Relaxed structures: ScGaAl2N4

One point defect at a time was put into ScGaAl2N4: Sc vacancy; Al-on-Ga antisite. The perfect cell has 32 atoms. Its lattice was held, and the atoms relaxed.

A neutral Sc vacancy in ScGaAl2N4 (Cmmm), 32-atom cell, spin-polarized, relaxed in r2SCAN (VASP):
{"group": "Fmmm", "cell": {"a": 6.004, "b": 11.915, "c": 16.847}, "sites": [["Al", "32p", 0.241, 0.1218, 0.1213], ["Ga", "8h", 0, 0.241, 0], ["Ga", "8i", 0, 0, 0.252], ["N", "8i", 0, 0, 0.1283], ["N", "8i", 0, 0, 0.3734], ["N", "16k", 0.25, 0.1205, 0.25], ["N", "16m", 0, 0.2475, 0.122], ["N", "16o", 0.2454, 0.132, 0.5], ["Sc", "4b", 0, 0, 0.5], ["Sc", "8c", 0, 0.25, 0.25]]}

A neutral Sc vacancy in ScGaAl2N4 (Cmmm), 32-atom cell, spin-polarized, relaxed in PBEsol (VASP) (doubtful):
{"group": "Fmmm", "cell": {"a": 6.002, "b": 11.896, "c": 16.814}, "sites": [["Al", "32p", 0.2403, 0.1216, 0.3794], ["Ga", "8h", 0, 0.243, 0.5], ["Ga", "8i", 0, 0, 0.2488], ["N", "8i", 0, 0, 0.1267], ["N", "8i", 0, 0, 0.3707], ["N", "16k", 0.25, 0.1214, 0.25], ["N", "16m", 0, 0.2476, 0.3776], ["N", "16o", 0.2439, 0.1318, 0], ["Sc", "4a", 0, 0, 0], ["Sc", "8c", 0, 0.25, 0.25]]}

A neutral Al-on-Ga antisite in ScGaAl2N4 (Cmmm), 32-atom cell, relaxed in r2SCAN (VASP):
{"group": "Fmmm", "cell": {"a": 6.004, "b": 11.915, "c": 16.847}, "sites": [["Al", "4a", 0, 0, 0], ["Al", "32p", 0.2491, 0.1246, 0.1244], ["Ga", "4b", 0, 0, 0.5], ["Ga", "8c", 0, 0.25, 0.25], ["N", "8i", 0, 0, 0.1201], ["N", "8i", 0, 0, 0.3778], ["N", "16k", 0.25, 0.129, 0.25], ["N", "16m", 0, 0.2495, 0.3725], ["N", "16o", 0.2444, 0.1191, 0], ["Sc", "8h", 0, 0.2484, 0.5], ["Sc", "8i", 0, 0, 0.2496]]}

A neutral Al-on-Ga antisite in ScGaAl2N4 (Cmmm), 32-atom cell, relaxed in PBEsol (VASP):
{"group": "Fmmm", "cell": {"a": 6.002, "b": 11.896, "c": 16.814}, "sites": [["Al", "4a", 0, 0, 0], ["Al", "32p", 0.2491, 0.1246, 0.1245], ["Ga", "4b", 0, 0, 0.5], ["Ga", "8c", 0, 0.25, 0.25], ["N", "8i", 0, 0, 0.1203], ["N", "8i", 0, 0, 0.3777], ["N", "16k", 0.25, 0.1285, 0.25], ["N", "16m", 0, 0.2495, 0.3725], ["N", "16o", 0.2445, 0.1197, 0], ["Sc", "8h", 0, 0.2483, 0.5], ["Sc", "8i", 0, 0, 0.2497]]}
